Relaxed structures: NbMoAl6

In NbMoAl6, every Al atom was replaced by Co or Cu. Each began in the structure of NbMoAl6, and the atoms and the lattice relaxed within its symmetry.

NbMoAl6 (P4/mmm), relaxed in SOGGA (VASP):
{"group": "P4/mmm", "cell": {"a": 3.797, "c": 8.416}, "sites": [["Al", "1b", 0, 0, 0.5], ["Al", "1c", 0.5, 0.5, 0], ["Al", "4i", 0, 0.5, 0.2532], ["Mo", "1d", 0.5, 0.5, 0.5], ["Nb", "1a", 0, 0, 0]]}

NbMoCo6 (P4/mmm), spin-polarized, relaxed in SOGGA (VASP):
{"group": "P4/mmm", "cell": {"a": 3.567, "c": 7.146}, "sites": [["Co", "1b", 0, 0, 0.5], ["Co", "1c", 0.5, 0.5, 0], ["Co", "4i", 0, 0.5, 0.2567], ["Mo", "1d", 0.5, 0.5, 0.5], ["Nb", "1a", 0, 0, 0]]}

NbMoCu6 (P4/mmm), relaxed in PBEsol (our DFT code):
{"group": "P4/mmm", "cell": {"a": 4.139, "c": 5.916}, "sites": [["Cu", "1b", 0, 0, 0.5], ["Cu", "1c", 0.5, 0.5, 0], ["Cu", "4i", 0, 0.5, 0.2559], ["Mo", "1d", 0.5, 0.5, 0.5], ["Nb", "1a", 0, 0, 0]]}

NbMoCu6 (P4/mmm), relaxed in SOGGA (VASP):
{"group": "P4/mmm", "cell": {"a": 4.129, "c": 5.9}, "sites": [["Cu", "1b", 0, 0, 0.5], ["Cu", "1c", 0.5, 0.5, 0], ["Cu", "4i", 0, 0.5, 0.2557], ["Mo", "1d", 0.5, 0.5, 0.5], ["Nb", "1a", 0, 0, 0]]}

NbMoCu6 (P4/mmm), relaxed in HSE06 (our DFT code):
{"group": "P4/mmm", "cell": {"a": 4.179, "c": 5.957}, "sites": [["Cu", "1b", 0, 0, 0.5], ["Cu", "1c", 0.5, 0.5, 0], ["Cu", "4i", 0, 0.5, 0.2568], ["Mo", "1d", 0.5, 0.5, 0.5], ["Nb", "1a", 0, 0, 0]]}

NbMoCu6 (P4/mmm), held on the lattice of NbMoAl6, spin-polarized, relaxed in r2SCAN (our DFT code):
{"group": "P4/mmm", "cell": {"a": 3.81, "c": 8.44}, "sites": [["Cu", "1b", 0, 0, 0.5], ["Cu", "1c", 0.5, 0.5, 0], ["Cu", "4i", 0, 0.5, 0.2505], ["Mo", "1d", 0.5, 0.5, 0.5], ["Nb", "1a", 0, 0, 0]]}

NbMoCu6 (P4/mmm), held on the lattice of NbMoAl6, spin-polarized, relaxed in PBEsol (our DFT code):
{"group": "P4/mmm", "cell": {"a": 3.802, "c": 8.433}, "sites": [["Cu", "1b", 0, 0, 0.5], ["Cu", "1c", 0.5, 0.5, 0], ["Cu", "4i", 0, 0.5, 0.2548], ["Mo", "1d", 0.5, 0.5, 0.5], ["Nb", "1a", 0, 0, 0]]}

NbMoCu6 (P4/mmm), held on the lattice of NbMoAl6, spin-polarized, relaxed in SOGGA (VASP):
{"group": "P4/mmm", "cell": {"a": 3.797, "c": 8.416}, "sites": [["Cu", "1b", 0, 0, 0.5], ["Cu", "1c", 0.5, 0.5, 0], ["Cu", "4i", 0, 0.5, 0.2547], ["Mo", "1d", 0.5, 0.5, 0.5], ["Nb", "1a", 0, 0, 0]]}

NbMoCu6 (P4/mmm), held on the lattice of NbMoAl6, spin-polarized, relaxed in HSE06 (our DFT code) (doubtful):
{"group": "P4/mmm", "cell": {"a": 3.802, "c": 8.444}, "sites": [["Cu", "1b", 0, 0, 0.5], ["Cu", "1c", 0.5, 0.5, 0], ["Cu", "4i", 0, 0.5, 0.2511], ["Mo", "1d", 0.5, 0.5, 0.5], ["Nb", "1a", 0, 0, 0]]}
